Relaxed structures: K3SbTe3

In K3SbTe3, every Te atom was replaced by S or Se. Each began in the structure of K3SbTe3, and the atoms and the lattice relaxed within its symmetry.

K3SbTe3 (R3m), relaxed in r2SCAN (our DFT code):
{"group": "R3m", "cell": {"a": 11.66, "c": 7.151}, "sites": [["K", "9b", 0.1874, 0.3748, 0.6708], ["Sb", "3a", 0, 0, 0.3363], ["Te", "9b", 0.2088, 0.4175, 0.1722]]}

K3SbTe3 (R3m), relaxed in MS2 (VASP):
{"group": "R3m", "cell": {"a": 11.527, "c": 7.191}, "sites": [["K", "9b", 0.1894, 0.3788, 0.6709], ["Sb", "3a", 0, 0, 0.3356], ["Te", "9b", 0.2081, 0.4163, 0.1724]]}

K3SbS3 (R3m), unstable to distortion according to a learned potential, relaxed in PBEsol (our DFT code):
{"group": "R3m", "cell": {"a": 10.61, "c": 6.358}, "sites": [["K", "9b", 0.1826, 0.3652, 0.6661], ["S", "9b", 0.2133, 0.4266, 0.173], ["Sb", "3a", 0, 0, 0.348]]}

K3SbS3 (R3m), unstable to distortion according to a learned potential, relaxed in MS2 (VASP):
{"group": "R3m", "cell": {"a": 10.778, "c": 6.396}, "sites": [["K", "9b", 0.1829, 0.3658, 0.6665], ["S", "9b", 0.2156, 0.4312, 0.1725], ["Sb", "3a", 0, 0, 0.3485]]}

K3SbSe3 (R3m), unstable to distortion according to a learned potential, relaxed in PBEsol (our DFT code):
{"group": "R3m", "cell": {"a": 10.847, "c": 6.656}, "sites": [["K", "9b", 0.185, 0.37, 0.6677], ["Sb", "3a", 0, 0, 0.3443], ["Se", "9b", 0.2094, 0.4189, 0.1727]]}

K3SbSe3 (R3m), unstable to distortion according to a learned potential, relaxed in MS2 (VASP):
{"group": "R3m", "cell": {"a": 11.019, "c": 6.702}, "sites": [["K", "9b", 0.1854, 0.3709, 0.6681], ["Sb", "3a", 0, 0, 0.3449], ["Se", "9b", 0.2117, 0.4234, 0.1721]]}

K3SbSe3 (R3m), held on the lattice of K3SbTe3, relaxed in r2SCAN (our DFT code):
{"group": "R3m", "cell": {"a": 11.661, "c": 7.149}, "sites": [["K", "9b", 0.1786, 0.3573, 0.6603], ["Sb", "3a", 0, 0, 0.3588], ["Se", "9b", 0.2172, 0.4344, 0.1753]]}

K3SbSe3 (R3m), held on the lattice of K3SbTe3, relaxed in PBEsol (our DFT code):
{"group": "R3m", "cell": {"a": 11.344, "c": 7.122}, "sites": [["K", "9b", 0.1798, 0.3596, 0.6624], ["Sb", "3a", 0, 0, 0.3564], ["Se", "9b", 0.2141, 0.4281, 0.174]]}

K3SbSe3 (R3m), held on the lattice of K3SbTe3, relaxed in MS2 (VASP):
{"group": "R3m", "cell": {"a": 11.527, "c": 7.191}, "sites": [["K", "9b", 0.1806, 0.3612, 0.6621], ["Sb", "3a", 0, 0, 0.3575], ["Se", "9b", 0.2163, 0.4326, 0.1739]]}
